Relaxed structures: Ir3Ni7

One point defect at a time was put into Ir3Ni7: Ni vacancy (site 2 of 4); H interstitial. The perfect cell has 30 atoms. Its lattice was held, and the atoms relaxed.

Ir3Ni7 (C2/m), relaxed in PBEsol:
{"group": "C2/m", "cell": {"a": 12.925, "b": 3.604, "c": 5.065, "beta": 102.03}, "sites": [["Ir", "2c", 0, 0, 0.5], ["Ir", "4i", 0.1984, 0, 0.1021], ["Ni", "2a", 0, 0, 0], ["Ni", "4i", 0.0987, 0.5, 0.8003], ["Ni", "4i", 0.0992, 0.5, 0.3028], ["Ni", "4i", 0.1995, 0, 0.5959]]}

A neutral Ni vacancy (site 2 of 4) in Ir3Ni7 (C2/m), 30-atom cell, relaxed in r2SCAN:
29
Lattice="-1.0637 -3.6187 4.9666 6.4827 -1.8094 -0.0223 -1.0637 7.2375 4.9666" pbc="T T T"
Ni 0.005 -0.004 0.007
Ir 2.452 0.002 0.533
Ni 0.962 1.789 1.497
Ni 3.47 -1.79 2.011
Ni 3.445 1.789 2.009
Ir -0.517 0.006 2.479
Ir 5.946 1.805 2.459
Ni 4.461 -3.616 3.445
Ni 4.432 0.002 3.444
Ni 0.435 -1.78 3.964
Ni 0.442 1.785 3.951
Ni 0.424 5.422 3.98
Ir 2.939 -1.787 4.433
Ir 2.94 1.789 4.429
Ni 5.419 1.805 4.941
Ni -1.057 0.009 4.955
Ir 1.419 -0.003 5.434
Ir 1.397 3.621 5.48
Ni 3.916 -3.603 5.932
Ni 3.927 -0.002 5.924
Ni 3.941 3.606 5.928
Ni -0.098 1.806 6.468
Ni -0.076 5.458 6.503
Ni 2.408 1.808 6.961
Ir -1.592 3.62 7.45
Ni 0.889 -0.017 7.908
Ni 0.881 3.628 7.946
Ni 3.389 -0.005 8.399
Ir 1.891 1.806 9.416

A neutral Ni vacancy (site 2 of 4) in Ir3Ni7 (C2/m), 30-atom cell, relaxed in PBEsol:
29
Lattice="-1.0494 -3.6036 4.955 6.4624 -1.8018 -0.0079 -1.0494 7.2071 4.955" pbc="T T T"
Ni 0.005 -0.003 0.007
Ir 2.448 0.003 0.537
Ni 0.964 1.784 1.496
Ni 3.464 -1.786 2.015
Ni 3.439 1.785 2.012
Ir -0.505 0.004 2.476
Ir 5.933 1.798 2.469
Ni 4.453 -3.601 3.452
Ni 4.427 0.001 3.451
Ni 0.448 1.78 3.941
Ni 0.443 -1.777 3.954
Ni 0.435 5.402 3.968
Ir 2.94 -1.781 4.433
Ir 2.94 1.78 4.427
Ni -1.044 0.006 4.947
Ni 5.412 1.799 4.946
Ir 1.425 -0.003 5.419
Ir 1.406 3.604 5.466
Ni 3.914 -3.589 5.937
Ni 3.924 -0.001 5.927
Ni 3.937 3.592 5.93
Ni -0.084 1.799 6.451
Ni -0.062 5.432 6.484
Ni 2.412 1.802 6.953
Ir -1.571 3.605 7.433
Ni 0.907 -0.015 7.893
Ni 0.899 3.612 7.929
Ni 3.397 -0.003 8.396
Ir 1.905 1.8 9.406

A neutral H interstitial in Ir3Ni7 (C2/m), 30-atom cell, relaxed in r2SCAN:
31
Lattice="-1.0637 -3.6187 4.9666 6.4827 -1.8094 -0.0223 -1.0637 7.2375 4.9666" pbc="T T T"
Ni 3.519 -1.808 1.964
Ir -0.496 -0.01 2.454
Ni 1.995 -0.03 2.916
H 1.954 1.807 2.873
Ni 4.502 -3.621 3.414
Ni 4.51 -0.003 3.406
Ni 0.474 -1.81 3.945
Ni 0.455 1.813 3.962
Ir 3.005 -1.81 4.415
Ir 3.038 1.813 4.45
Ni -1.014 0 4.937
Ni -0.999 3.623 4.942
Ir 1.451 -3.631 5.424
Ir 1.449 0.002 5.435
Ir 1.449 3.628 5.451
Ni 3.979 -3.621 5.907
Ni 3.983 -0.003 5.907
Ni 3.982 3.624 5.911
Ni -0.069 -1.812 6.413
Ni -0.047 1.81 6.443
Ni -0.049 5.43 6.442
Ni 2.475 -1.813 6.908
Ni 2.455 1.811 6.931
Ir -1.554 0.01 7.421
Ir -1.545 3.62 7.421
Ni 0.932 0.03 7.888
Ni 0.935 3.619 7.891
Ni 3.445 0.006 8.375
Ni -0.588 1.808 8.911
Ir 1.948 1.808 9.382
Ni -2.076 3.614 9.903

A neutral H interstitial in Ir3Ni7 (C2/m), 30-atom cell, relaxed in PBEsol:
31
Lattice="-1.0494 -3.6036 4.955 6.4624 -1.8018 -0.0079 -1.0494 7.2071 4.955" pbc="T T T"
Ni 3.508 -1.801 1.97
Ir -0.488 -0.009 2.448
Ni 2 -0.03 2.913
H 1.96 1.8 2.864
Ni 4.496 -3.606 3.424
Ni 4.504 -0.003 3.417
Ni 0.486 -1.802 3.932
Ni 0.466 1.805 3.951
Ir 3.005 -1.802 4.417
Ir 3.037 1.805 4.454
Ni -1 0.001 4.926
Ni -0.985 3.608 4.931
Ir 1.459 -3.615 5.413
Ir 1.457 0.002 5.425
Ir 1.457 3.612 5.44
Ni 3.974 -3.606 5.911
Ni 3.979 -0.003 5.912
Ni 3.979 3.609 5.916
Ni -0.059 -1.805 6.391
Ni -0.034 1.802 6.425
Ni -0.035 5.408 6.424
Ni 2.48 -1.804 6.903
Ni 2.458 1.804 6.927
Ir -1.532 0.009 7.404
Ir -1.524 3.604 7.404
Ni 0.951 0.03 7.873
Ni 0.954 3.604 7.876
Ni 3.453 0.005 8.374
Ni -0.562 1.8 8.887
Ir 1.962 1.8 9.373
Ni -2.048 3.599 9.88
